Relaxed structures: Mn2Fe5Pt

In Mn2Fe5Pt, every Fe atom was replaced by Co or Ni. Each began in the structure of Mn2Fe5Pt, and the atoms and the lattice relaxed within its symmetry.

Mn2Fe5Pt (P4mm), spin-polarized, relaxed in vdW-DF2 (VASP):
{"group": "P4mm", "cell": {"a": 2.927, "c": 12.067}, "sites": [["Fe", "1a", 0, 0, 0.1398], ["Fe", "1a", 0, 0, 0.3727], ["Fe", "1a", 0, 0, 0.608], ["Fe", "1b", 0.5, 0.5, 0.0238], ["Fe", "1b", 0.5, 0.5, 0.4929], ["Mn", "1b", 0.5, 0.5, 0.2587], ["Mn", "1b", 0.5, 0.5, 0.7283], ["Pt", "1a", 0, 0, 0.8758]]}

Mn2Co5Pt (P4mm), spin-polarized, relaxed in vdW-DF2 (VASP):
{"group": "P4mm", "cell": {"a": 2.872, "c": 12.707}, "sites": [["Co", "1a", 0, 0, 0.137], ["Co", "1a", 0, 0, 0.377], ["Co", "1a", 0, 0, 0.6036], ["Co", "1b", 0.5, 0.5, 0.0258], ["Co", "1b", 0.5, 0.5, 0.4918], ["Mn", "1b", 0.5, 0.5, 0.2581], ["Mn", "1b", 0.5, 0.5, 0.7295], ["Pt", "1a", 0, 0, 0.8773]]}

Mn2Co5Pt (P4mm), spin-polarized, relaxed in r2SCAN (VASP) (doubtful: it relaxed to a cell whose proportions differ from the given one's by over 8%):
{"group": "P4mm", "cell": {"a": 2.867, "c": 11.933}, "sites": [["Co", "1a", 0, 0, 0.1272], ["Co", "1a", 0, 0, 0.3813], ["Co", "1a", 0, 0, 0.607], ["Co", "1b", 0.5, 0.5, 0.0233], ["Co", "1b", 0.5, 0.5, 0.493], ["Mn", "1b", 0.5, 0.5, 0.2555], ["Mn", "1b", 0.5, 0.5, 0.7344], ["Pt", "1a", 0, 0, 0.8782]]}
